Crystal record: Cr7Ru (I4/mmm)

This crystal was modelled from V7Ru (I4/mmm) by replacing V by Cr.

We optimised the atoms and lattice with plane-wave r2SCAN in VASP, keeping the symmetry. We then ran optB86b-vdW+SOC (VASP) on the result. For comparison we relaxed it with PBEsol (VASP) and the machine-learned potential MACE-MPA-0.

Computing times, on virtual CPUs of a shared AMD EPYC server
Method | k-points | One run
r2SCAN (VASP) | 9×9×9 | 23 min on 8 CPUs
PBEsol (VASP) | 9×9×9 | 3.7 min on 8 CPUs
optB86b-vdW+SOC (VASP) | 9×9×9 | 6.5 min on 8 CPUs
MACE-MPA-0 | n/a | under 1 s on 1 CPU
One run is the wall time to compute the 8-atom cell from scratch, at fixed geometry with those k-points, plus any analysis of its bands, orbitals and charges, which differs between methods.

r2SCAN tends to overstate a metal's moments. The density of states is a broadened average over interpolated bands, and can be 20% or more from the value at the Fermi level itself. The spins were started parallel, and another order may lie lower. A review of the runs doubts the density of states and spin moment per atom from optB86b-vdW+SOC (VASP), as a missing or small moment may come from starting with too little spin, or none.

data_Cr7Ru
_symmetry_space_group_name_H-M 'I4/mmm'
_symmetry_Int_Tables_number 139
_cell_length_a 4.195
_cell_length_b 4.195
_cell_length_c 11.898
_cell_angle_alpha 90
_cell_angle_beta 90
_cell_angle_gamma 90
loop_
_atom_site_label
_atom_site_fract_x
_atom_site_fract_y
_atom_site_fract_z
Cr1 0 0 0
Cr2 0 0 0.2499
Cr3 0 0.5 0.1269
Ru1 0 0 0.5

Property | Method and value
Formation energy (eV/atom) | PBEsol gives 0.065, MACE-MPA-0 gives 0.067
Spin moment per atom (μB) | PBEsol gives 0.06, optB86b-vdW+SOC gives 0.00
Volume per atom (Å³) | PBEsol gives 11.50, MACE-MPA-0 gives 12.14
Bulk modulus (GPa) | MACE-MPA-0 gives 209
Density of states at E_F (states/eV per atom) | PBEsol gives 1.01, optB86b-vdW+SOC gives 1.34

At 0 K, MACE-MPA-0 finds no imaginary vibration in a supercell of 64 atoms. In r2SCAN it is unstable against its elements.